Relaxed structures: AsSb3SeTe5

In AsSb3SeTe5, every Sb atom was replaced by Sc or In. Each began in the structure of AsSb3SeTe5, and the atoms and the lattice relaxed within its symmetry.

AsSb3SeTe5 (Cm), unstable to distortion according to a learned potential, relaxed in PBE+D3(BJ) (GPAW):
{"group": "Cm", "cell": {"a": 14.921, "b": 4.117, "c": 9.481, "beta": 93.8}, "sites": [["As", "2a", 0.0243, 0, 0.7763], ["Sb", "2a", 0.226, 0, 0.1963], ["Sb", "2a", 0.2723, 0.5, 0.7976], ["Sb", "2a", 0.4768, 0.5, 0.2111], ["Se", "2a", 0.4434, 0, 0.6583], ["Te", "2a", 0.0697, 0.5, 0.3774], ["Te", "2a", 0.1288, 0.5, 0.9823], ["Te", "2a", 0.1688, 0, 0.6205], ["Te", "2a", 0.3247, 0.5, 0.3798], ["Te", "2a", 0.3652, 0, 0.0005]]}
